Crystal record: NbPt3Se8 (P2/m)

This crystal was built from TaPt3Se8 (P2/m; itself made from PtSe2 by substitution) by replacing Ta by Nb.

GPAW relaxed the cell in PBE+D3(BJ), with GPAW's PBE PAW data sets, plane waves to 500 eV, Gaussian smearing of 0.1 eV, D3(BJ) dispersion. That geometry also served for r2SCAN+rVV10 (VASP).

Computing times, on virtual CPUs of a shared server
Method | k-points | One run
PBE+D3(BJ) (GPAW) | 6×9×3 | 2.8 min on 8 CPUs
r2SCAN+rVV10 (VASP) | 6×9×3 | not given
One run is the wall time to compute the 12-atom cell from scratch, at fixed geometry with those k-points, plus any analysis of its bands, orbitals and charges, which differs between methods.

A machine-learned potential finds that this structure, once disturbed, distorts and gains at least 34 meV per atom. The density of states is a broadened average over interpolated bands, and can be 20% or more from the value at the Fermi level itself.

Method | Formation energy (eV/atom) | Volume per atom (Å³) | Density of states within 0.4 eV of E_F (states/eV per atom)
PBE+D3(BJ) | −0.399 | 20.78 | 0.40
r2SCAN+rVV10 | n/a | n/a | 0.36

It has no band gap in PBE+D3(BJ), and the states at the Fermi level are mainly Nb d, Pt d and Se p. The tight-binding model GFN1-xTB has no result, as it relaxes the crystal to another structure.

{"space_group": "P2/m (No. 10)", "abc_angstrom": [5.34, 3.692, 12.652], "angles": [90, 90.65, 90], "sites": [["Se", "2n", 0.2653, 0.5, 0.3311], ["Se", "2m", 0.2888, 0, 0.5818], ["Se", "2n", 0.7443, 0.5, 0.1661], ["Se", "2m", 0.2467, 0, 0.0877], ["Nb", "1f", 0, 0.5, 0.5], ["Pt", "2m", 0.0079, 0, 0.7459], ["Pt", "1b", 0, 0.5, 0]]}